Relaxed structures: HfTiNb2N4

A uniaxial stress strained HfTiNb2N4 along [010]. Positive strain is tensile. Indices refer to the conventional cell of the ordered crystal (P2/m). On the hexagonal axes of the simpler crystal in which Ti and Hf aren't told apart, [010] is of the type <11-20>. The atoms and the rest of the lattice relaxed, so that the only stress is the imposed one.

HfTiNb2N4 (P2/m), -2% uniaxial strain along [010], relaxed in PBEsol (VASP):
{"group": "P2/m", "cell": {"a": 5.354, "b": 3.024, "c": 5.402, "beta": 108.84}, "sites": [["Hf", "1g", 0.5, 0, 0.5], ["N", "2m", 0.2392, 0, 0.7386], ["N", "2n", 0.2461, 0.5, 0.2572], ["Nb", "1a", 0, 0, 0], ["Nb", "1e", 0.5, 0.5, 0], ["Ti", "1f", 0, 0.5, 0.5]]}

HfTiNb2N4 (P2/m), -1% uniaxial strain along [010], relaxed in PBEsol (VASP):
{"group": "P2/m", "cell": {"a": 5.34, "b": 3.055, "c": 5.391, "beta": 109.09}, "sites": [["Hf", "1g", 0.5, 0, 0.5], ["N", "2m", 0.2397, 0, 0.7389], ["N", "2n", 0.2461, 0.5, 0.2573], ["Nb", "1a", 0, 0, 0], ["Nb", "1e", 0.5, 0.5, 0], ["Ti", "1f", 0, 0.5, 0.5]]}

HfTiNb2N4 (P2/m), +1% uniaxial strain along [010], relaxed in PBEsol (VASP):
{"group": "P2/m", "cell": {"a": 5.317, "b": 3.117, "c": 5.367, "beta": 109.57}, "sites": [["Hf", "1g", 0.5, 0, 0.5], ["N", "2m", 0.2406, 0, 0.7397], ["N", "2n", 0.2461, 0.5, 0.2573], ["Nb", "1a", 0, 0, 0], ["Nb", "1e", 0.5, 0.5, 0], ["Ti", "1f", 0, 0.5, 0.5]]}

HfTiNb2N4 (P2/m), +2% uniaxial strain along [010], relaxed in PBEsol (VASP):
{"group": "P2/m", "cell": {"a": 5.306, "b": 3.148, "c": 5.355, "beta": 109.79}, "sites": [["Hf", "1g", 0.5, 0, 0.5], ["N", "2m", 0.2411, 0, 0.7402], ["N", "2n", 0.2461, 0.5, 0.2573], ["Nb", "1a", 0, 0, 0], ["Nb", "1e", 0.5, 0.5, 0], ["Ti", "1f", 0, 0.5, 0.5]]}

HfTiNb2N4 (P2/m), +2% uniaxial strain along [010], other dimensions held, relaxed in PBEsol (VASP):
{"group": "P2/m", "cell": {"a": 5.327, "b": 3.148, "c": 5.38, "beta": 109.33}, "sites": [["Hf", "1g", 0.5, 0, 0.5], ["N", "2m", 0.2412, 0, 0.7403], ["N", "2n", 0.2463, 0.5, 0.2575], ["Nb", "1a", 0, 0, 0], ["Nb", "1e", 0.5, 0.5, 0], ["Ti", "1f", 0, 0.5, 0.5]]}
